Relaxed structures: In3GaN2As2

In In3GaN2As2, every In atom was replaced by Al or Sb. Each began in the structure of In3GaN2As2, and the atoms and the lattice relaxed within its symmetry.

In3GaN2As2 (Amm2), relaxed in vdW-DF2 (VASP):
{"group": "Amm2", "cell": {"a": 3.902, "b": 8.044, "c": 11.551}, "sites": [["As", "4e", 0.5, 0.2386, 0.742], ["Ga", "2b", 0.5, 0, 0.6012], ["In", "2b", 0.5, 0, 0.1031], ["In", "4d", 0, 0.2495, 0.4018], ["N", "2a", 0, 0, 0.5091], ["N", "2a", 0, 0, 0.999]]}

In3GaN2As2 (Amm2), relaxed in LDA (CP2K):
{"group": "Amm2", "cell": {"a": 3.699, "b": 7.713, "c": 10.961}, "sites": [["As", "4e", 0.5, 0.2366, 0.7413], ["Ga", "2b", 0.5, 0, 0.5988], ["In", "2b", 0.5, 0, 0.1045], ["In", "4d", 0, 0.2496, 0.4032], ["N", "2a", 0, 0, 0.5089], ["N", "2a", 0, 0, 0.9988]]}

Al3GaN2As2 (Amm2), relaxed in r2SCAN (our DFT code):
{"group": "Amm2", "cell": {"a": 3.582, "b": 7.065, "c": 10.006}, "sites": [["Al", "2b", 0.5, 0, 0.0902], ["Al", "4d", 0, 0.2478, 0.4063], ["As", "4e", 0.5, 0.2445, 0.2513], ["Ga", "2b", 0.5, 0, 0.6009], ["N", "2a", 0, 0, 0.4951], ["N", "2a", 0, 0, 0.9985]]}

Al3GaN2As2 (Amm2), relaxed in PBEsol (our DFT code):
{"group": "Amm2", "cell": {"a": 3.584, "b": 6.991, "c": 10.073}, "sites": [["Al", "2b", 0.5, 0, 0.0868], ["Al", "4d", 0, 0.2478, 0.4074], ["As", "4e", 0.5, 0.2431, 0.2522], ["Ga", "2b", 0.5, 0, 0.5991], ["N", "2a", 0, 0, 0.4965], ["N", "2a", 0, 0, 0.9984]]}

Al3GaN2As2 (Amm2), relaxed in vdW-DF2 (VASP):
{"group": "Amm2", "cell": {"a": 3.689, "b": 7.19, "c": 10.404}, "sites": [["Al", "2b", 0.5, 0, 0.0925], ["Al", "4d", 0, 0.2477, 0.4042], ["As", "4e", 0.5, 0.2433, 0.2531], ["Ga", "2b", 0.5, 0, 0.602], ["N", "2a", 0, 0, 0.4921], ["N", "2a", 0, 0, 0.9988]]}

Al3GaN2As2 (Amm2), relaxed in HSE06 (our DFT code):
{"group": "Amm2", "cell": {"a": 3.585, "b": 7.094, "c": 9.95}, "sites": [["Al", "2b", 0.5, 0, 0.09], ["Al", "4d", 0, 0.2476, 0.4067], ["As", "4e", 0.5, 0.2445, 0.2512], ["Ga", "2b", 0.5, 0, 0.6008], ["N", "2a", 0, 0, 0.4952], ["N", "2a", 0, 0, 0.9983]]}

Al3GaN2As2 (Amm2), relaxed in LDA (CP2K):
{"group": "Amm2", "cell": {"a": 3.558, "b": 6.937, "c": 10.004}, "sites": [["Al", "2b", 0.5, 0, 0.0876], ["Al", "4d", 0, 0.2478, 0.4066], ["As", "4e", 0.5, 0.2425, 0.2525], ["Ga", "2b", 0.5, 0, 0.5999], ["N", "2a", 0, 0, 0.4961], ["N", "2a", 0, 0, 0.9984]]}

Sb3GaN2As2 (Amm2), unstable to distortion according to a learned potential, relaxed in PBEsol (our DFT code):
{"group": "Amm2", "cell": {"a": 3.587, "b": 9.793, "c": 8.829}, "sites": [["As", "4e", 0.5, 0.2068, 0.7131], ["Ga", "2b", 0.5, 0, 0.5412], ["N", "2a", 0, 0, 0.0328], ["N", "2a", 0, 0, 0.4407], ["Sb", "2b", 0.5, 0, 0.1866], ["Sb", "4d", 0, 0.2156, 0.9363]]}

Sb3GaN2As2 (Amm2), unstable to distortion according to a learned potential, relaxed in vdW-DF2 (VASP):
{"group": "Amm2", "cell": {"a": 3.723, "b": 10.427, "c": 9.557}, "sites": [["As", "4e", 0.5, 0.2018, 0.7199], ["Ga", "2b", 0.5, 0, 0.5436], ["N", "2a", 0, 0, 0.0342], ["N", "2a", 0, 0, 0.4509], ["Sb", "2b", 0.5, 0, 0.1806], ["Sb", "4d", 0, 0.2057, 0.9254]]}

Sb3GaN2As2 (Amm2), unstable to distortion according to a learned potential, relaxed in HSE06 (our DFT code):
{"group": "Amm2", "cell": {"a": 3.579, "b": 9.885, "c": 8.933}, "sites": [["As", "4e", 0.5, 0.2042, 0.7173], ["Ga", "2b", 0.5, 0, 0.5411], ["N", "2a", 0, 0, 0.0322], ["N", "2a", 0, 0, 0.4448], ["Sb", "2b", 0.5, 0, 0.1832], ["Sb", "4d", 0, 0.2121, 0.9321]]}

Sb3GaN2As2 (Amm2), unstable to distortion according to a learned potential, relaxed in LDA (CP2K):
{"group": "Amm2", "cell": {"a": 3.578, "b": 9.791, "c": 8.776}, "sites": [["As", "4e", 0.5, 0.2072, 0.7124], ["Ga", "2b", 0.5, 0, 0.5428], ["N", "2a", 0, 0, 0.0328], ["N", "2a", 0, 0, 0.4418], ["Sb", "2b", 0.5, 0, 0.1894], ["Sb", "4d", 0, 0.2142, 0.9343]]}

Sb3GaN2As2 (Amm2), held on the lattice of In3GaN2As2, relaxed in r2SCAN (our DFT code):
{"group": "Amm2", "cell": {"a": 3.781, "b": 7.78, "c": 10.914}, "sites": [["As", "4e", 0.5, 0.2217, 0.2428], ["Ga", "2b", 0.5, 0, 0.6334], ["N", "2a", 0, 0, 0.5438], ["N", "2a", 0, 0, 0.9529], ["Sb", "2b", 0.5, 0, 0.0489], ["Sb", "4d", 0, 0.224, 0.4178]]}

Sb3GaN2As2 (Amm2), held on the lattice of In3GaN2As2, relaxed in PBEsol (our DFT code):
{"group": "Amm2", "cell": {"a": 3.716, "b": 7.763, "c": 11.021}, "sites": [["As", "4e", 0.5, 0.2178, 0.2423], ["Ga", "2b", 0.5, 0, 0.6366], ["N", "2a", 0, 0, 0.5476], ["N", "2a", 0, 0, 0.9478], ["Sb", "2b", 0.5, 0, 0.0484], ["Sb", "4d", 0, 0.2202, 0.4175]]}

Sb3GaN2As2 (Amm2), held on the lattice of In3GaN2As2, relaxed in vdW-DF2 (VASP):
{"group": "Amm2", "cell": {"a": 3.903, "b": 8.043, "c": 11.548}, "sites": [["As", "4e", 0.5, 0.2314, 0.2421], ["Ga", "2b", 0.5, 0, 0.6244], ["N", "2a", 0, 0, 0.5351], ["N", "2a", 0, 0, 0.9669], ["Sb", "2b", 0.5, 0, 0.0621], ["Sb", "4d", 0, 0.2291, 0.4137]]}

Sb3GaN2As2 (Amm2), held on the lattice of In3GaN2As2, relaxed in HSE06 (our DFT code):
{"group": "Amm2", "cell": {"a": 3.785, "b": 7.766, "c": 10.884}, "sites": [["As", "4e", 0.5, 0.22, 0.245], ["Ga", "2b", 0.5, 0, 0.6321], ["N", "2a", 0, 0, 0.539], ["N", "2a", 0, 0, 0.9531], ["Sb", "2b", 0.5, 0, 0.0479], ["Sb", "4d", 0, 0.2263, 0.419]]}

Sb3GaN2As2 (Amm2), held on the lattice of In3GaN2As2, relaxed in LDA (CP2K):
{"group": "Amm2", "cell": {"a": 3.699, "b": 7.713, "c": 10.961}, "sites": [["As", "4e", 0.5, 0.2149, 0.2415], ["Ga", "2b", 0.5, 0, 0.6422], ["N", "2a", 0, 0, 0.5547], ["N", "2a", 0, 0, 0.9427], ["Sb", "2b", 0.5, 0, 0.0457], ["Sb", "4d", 0, 0.2158, 0.4159]]}
